Computed properties of Tl2PdBr4 (P4/mmm)

The starting structure is a calculated one, made by putting other elements into a structure from the Materials Project or the Crystallography Open Database and relaxing it with the learned potential PET-OMat.

The geometry is from HSE06 (VASP, 450 eV cutoff) under symmetry constraints. Values from r2SCAN (VASP) and the machine-learned potential PET-OMat-S follow a separate relaxation.

Computing times, on virtual CPUs of a shared Intel Xeon server
Method | k-points | One run
HSE06 (VASP) | 2×2×4 | not given
r2SCAN (VASP) | 3×3×6 | not given
SCAN (VASP) | 3×3×6 | not given
N12-SX (VASP) | 2×2×4 | not given
PET-OMat-S | n/a | under 1 s on 1 CPU
PBEsol+DMFT (w2dynamics) | 8×6×6 | 8.4 min on 8 CPUs
One run is the wall time to compute the 7-atom cell from scratch, at fixed geometry with those k-points, plus any analysis of its bands, orbitals and charges, which differs between methods. Semilocal runs correct the energies, forces and stresses of HSE06 (VASP) and N12-SX (VASP) for a coarse k-mesh, and a single run's time leaves them out. DMFT's k-points and times are for primitive cells, which can have fewer atoms, and one run covers its bands and all the iterations of its loop.

Spin-orbit coupling is left out of the properties listed below, though the crystal holds Tl. The formation energy's elemental references include the Br2 molecule. The HSE06 k-mesh is coarse, which can put its gap about 0.05 eV off.

The crystal is tetragonal (P4/mmm). Its primitive cell in POSCAR format:
Tl2PdBr4
1.0
7.5535 0 0
0 7.5535 0
0 0 4.442
Br Pd Tl
4 1 2
Direct
0.229 0.229 0
0.771 0.771 0
0.771 0.229 0
0.229 0.771 0
0 0 0
0 0.5 0.5
0.5 0 0.5

Tl has 8 Br at 3.48 Å; Pd has 4 Br at 2.45 Å.

Property | HSE06 | r2SCAN | PET-OMat-S
Band gap (eV) | 1.96 | 0.90 | n/a
Formation energy (eV/atom) | −0.847 | −0.872 | −0.803
Volume per atom (Å³) | 36.21 | 34.79 | 36.74
Bulk modulus (GPa) | 12 | 15 | 12
Harmonic-mean electron mass (m_e) | n/a | 0.712 | n/a
Harmonic-mean hole mass (m_e) | n/a | 0.54 | n/a

In HSE06 the gap is indirect; the valence edge is mainly Br p, Tl s and Pd d; the conduction edge is mainly Pd d and Br p. Local-orbital LDA in the program SIESTA disagrees on the volume per atom, giving 30.15 Å³. LDA in the program GPAW disagrees on the band gap, giving 0.08 eV. Dynamical mean-field theory (PBEsol+DMFT in w2dynamics; U = 5.2 eV and J = 0.7 eV on Pd d; a static U of 3 eV on Br p) describes the paramagnet at 600 K. Such results depend on U and J, and a gap is typically 0.6 eV off. The paramagnet is an insulator, whose states are 28% Pd d just below the gap and 39% just above. It has a gap of about 1.1 eV and no large unscreened d moment.

At 0 K, PBEsol in the program VASP finds no imaginary vibration at the zone centre.